YSc2AlN4 (I4/mmm)

The starting structure is that of YSc3N4 (I4/mmm), with 1/3 of the Sc replaced by Al in one ordered arrangement.

Method
PBE: plane-wave DFT (Quantum ESPRESSO), gave the structure
PET-MAD-S 1.6: machine-learned potential, relaxed for itself

Computing times, on virtual CPUs of a shared server
Method | k-points | One run
PBE (Quantum ESPRESSO) | 8×8×8 | 3.3 min on 4 CPUs
PET-MAD-S 1.6 | n/a | under 1 s on 1 CPU
One run is the wall time to compute the 8-atom cell from scratch, at fixed geometry with those k-points, plus any analysis of its bands, orbitals and charges, which differs between methods.

A machine-learned potential finds that this structure, once disturbed, distorts and gains at least 19 meV per atom.

Structure
The crystal is tetragonal (I4/mmm). Its primitive cell in POSCAR format:
YSc2AlN4
1.0
4.416 0 3.2611
4.416 0 -3.2611
-4.416 3.2611 0
N Al Sc Y
4 1 2 1
Direct
0 0.5 0.5
0.27 0.27 0
0.5 0 0.5
0.73 0.73 0
0.5 0.5 0
0.25 0.75 0.5
0.75 0.25 0.5
0 0 0

Y has 6 N at 2.31 to 2.38 Å; Sc has 6 N at 2.21 to 2.31 Å; Al has 6 N at 2.03 to 2.31 Å.

Stability
At 0 K, PET-MAD-S 1.6 finds it unstable, with imaginary vibration at the zone centre (down to 246i cm⁻¹).

Properties
Band gap (eV): PBE gives 0.42
Formation energy (eV/atom): PBE gives −1.534, PET-MAD-S 1.6 gives −1.805
Volume per atom (Å³): PBE gives 11.74, PET-MAD-S 1.6 gives 11.60
Bulk modulus (GPa): PET-MAD-S 1.6 gives 187

In PBE the gap is direct; the valence edge is mainly N p; the conduction edge is mainly Sc d.